Relaxed structures: SnPtTe4

Biaxial strain was applied to SnPtTe4 in the (010) plane. Positive strain is tensile. Indices refer to the conventional cell of the ordered crystal (P2/m). On the hexagonal axes of the simpler crystal in which Sn and Pt aren't told apart, (010) is of the type {11-20}. The atoms and the rest of the lattice relaxed, so that the only stress is the imposed one.

SnPtTe4 (P2/m), relaxed in LDA (SIESTA):
{"group": "P2/m", "cell": {"a": 5.404, "b": 4.139, "c": 7.221, "beta": 90.48}, "sites": [["Pt", "1f", 0, 0.5, 0.5], ["Sn", "1a", 0, 0, 0], ["Te", "2m", 0.2682, 0, 0.3573], ["Te", "2n", 0.2999, 0.5, 0.8066]]}

SnPtTe4 (P2/m), -1% biaxial strain in the (010) plane, relaxed in rev-vdW-DF2 (VASP):
{"group": "P2/m", "cell": {"a": 5.459, "b": 4.191, "c": 7.224, "beta": 90.74}, "sites": [["Pt", "1f", 0, 0.5, 0.5], ["Sn", "1a", 0, 0, 0], ["Te", "2m", 0.2653, 0, 0.3599], ["Te", "2n", 0.3003, 0.5, 0.8081]]}

SnPtTe4 (P2/m), -1% biaxial strain in the (010) plane, relaxed in LDA (SIESTA):
{"group": "P2/m", "cell": {"a": 5.351, "b": 4.168, "c": 7.148, "beta": 90.48}, "sites": [["Pt", "1f", 0, 0.5, 0.5], ["Sn", "1a", 0, 0, 0], ["Te", "2m", 0.2688, 0, 0.3578], ["Te", "2n", 0.3025, 0.5, 0.8086]]}

SnPtTe4 (P2/m), -2% biaxial strain in the (010) plane, relaxed in rev-vdW-DF2 (VASP):
{"group": "P2/m", "cell": {"a": 5.404, "b": 4.22, "c": 7.151, "beta": 90.74}, "sites": [["Pt", "1f", 0, 0.5, 0.5], ["Sn", "1a", 0, 0, 0], ["Te", "2m", 0.2664, 0, 0.3602], ["Te", "2n", 0.3029, 0.5, 0.8098]]}

SnPtTe4 (P2/m), -2% biaxial strain in the (010) plane, relaxed in LDA (SIESTA):
{"group": "P2/m", "cell": {"a": 5.297, "b": 4.199, "c": 7.076, "beta": 90.48}, "sites": [["Pt", "1f", 0, 0.5, 0.5], ["Sn", "1a", 0, 0, 0], ["Te", "2m", 0.2695, 0, 0.3583], ["Te", "2n", 0.305, 0.5, 0.8105]]}

SnPtTe4 (P2/m), -3% biaxial strain in the (010) plane, relaxed in rev-vdW-DF2 (VASP):
{"group": "P2/m", "cell": {"a": 5.349, "b": 4.249, "c": 7.078, "beta": 90.74}, "sites": [["Pt", "1f", 0, 0.5, 0.5], ["Sn", "1a", 0, 0, 0], ["Te", "2m", 0.2675, 0, 0.3606], ["Te", "2n", 0.3051, 0.5, 0.8114]]}

SnPtTe4 (P2/m), -3% biaxial strain in the (010) plane, relaxed in LDA (SIESTA):
{"group": "P2/m", "cell": {"a": 5.243, "b": 4.229, "c": 7.004, "beta": 90.48}, "sites": [["Pt", "1f", 0, 0.5, 0.5], ["Sn", "1a", 0, 0, 0], ["Te", "2m", 0.2703, 0, 0.3587], ["Te", "2n", 0.3071, 0.5, 0.8122]]}

SnPtTe4 (P2/m), -3% biaxial strain in the (010) plane, other dimensions held, relaxed in rev-vdW-DF2 (VASP):
{"group": "P2/m", "cell": {"a": 5.349, "b": 4.163, "c": 7.078, "beta": 90.74}, "sites": [["Pt", "1f", 0, 0.5, 0.5], ["Sn", "1a", 0, 0, 0], ["Te", "2m", 0.2694, 0, 0.3588], ["Te", "2n", 0.3067, 0.5, 0.8111]]}

SnPtTe4 (P2/m), -3% biaxial strain in the (010) plane, other dimensions held, relaxed in LDA (SIESTA):
{"group": "P2/m", "cell": {"a": 5.243, "b": 4.138, "c": 7.004, "beta": 90.48}, "sites": [["Pt", "1f", 0, 0.5, 0.5], ["Sn", "1a", 0, 0, 0], ["Te", "2m", 0.2721, 0, 0.357], ["Te", "2n", 0.3084, 0.5, 0.8119]]}
